Relaxed structures: TiO2

Films of TiO2 with (001) faces were cut to different thicknesses. Each has the bulk's composition, and bare surfaces. The in-plane lattice was held at the bulk's, and all atoms relaxed.

The (001) surface of TiO2 (C2/m), 6.3 Å film, relaxed in PBE (Quantum ESPRESSO):
12
Lattice="3.7588 0 0 -1.8794 6.1378 0 0 0 17.6859" pbc="T T F"
O 0 1.935 6.519
O 1.879 4.186 6.702
O 0 5.821 6.702
Ti 0 0.153 7.042
Ti 0 3.716 7.042
O 0 0.259 8.843
O 0 3.61 8.843
Ti 0 0.153 10.644
Ti 0 3.717 10.644
O 1.879 4.186 10.984
O 0 5.822 10.984
O 0 1.935 11.167

The (001) surface of TiO2 (C2/m), 12.7 Å film, relaxed in PBE (Quantum ESPRESSO):
24
Lattice="3.7588 0 0 -1.8794 6.1378 0 0 0 24.0223" pbc="T T F"
O 0 1.918 6.51
O 1.879 4.194 6.678
O 0 5.825 6.743
Ti 0 0.153 7.046
Ti 0 3.711 7.042
O 0 3.581 8.825
O 0 0.29 8.865
Ti 0 0.091 10.646
Ti 0 3.72 10.66
O 1.879 4.207 10.723
O 0 5.853 11.037
O 0 1.931 11.177
O 0 3.874 12.845
O 1.879 6.089 12.985
O 1.879 1.597 13.299
Ti 0 2.084 13.362
Ti 0 5.713 13.377
O 0 2.224 15.198
O 0 5.515 15.158
Ti 0 2.094 16.981
Ti 0 5.651 16.976
O 1.879 1.611 17.344
O 1.879 6.117 17.279
O 0 3.886 17.513

The (001) surface of TiO2 (C2/m), 19.0 Å film, relaxed in PBE (Quantum ESPRESSO):
36
Lattice="3.7588 0 0 -1.8794 6.1378 0 0 0 30.3588" pbc="T T F"
O 0 1.915 6.507
O 1.879 4.19 6.678
O 0 5.821 6.742
Ti 0 0.15 7.047
Ti 0 3.706 7.039
O 0 3.573 8.823
O 0 0.29 8.864
Ti 0 0.086 10.646
Ti 0 3.724 10.655
O 1.879 4.203 10.721
O 0 5.847 11.019
O 0 1.93 11.182
O 0 3.867 12.842
O 1.879 6.088 12.975
O 1.879 1.598 13.317
Ti 0 2.078 13.334
Ti 0 5.704 13.401
O 0 2.24 15.199
O 0 5.499 15.159
O 0 0.003 17.041
Ti 0 2.035 16.958
Ti 0 5.662 17.025
O 1.879 1.651 17.383
O 0 3.872 17.516
O 0 5.809 19.176
O 0 1.892 19.339
O 1.879 3.537 19.638
Ti 1.879 1.516 19.712
Ti 0 4.015 19.704
O 1.879 1.311 21.495
O 0 4.166 21.536
Ti 1.879 1.452 23.312
Ti 0 4.033 23.32
O 0 1.918 23.617
O 1.879 3.549 23.681
O 0 5.824 23.852
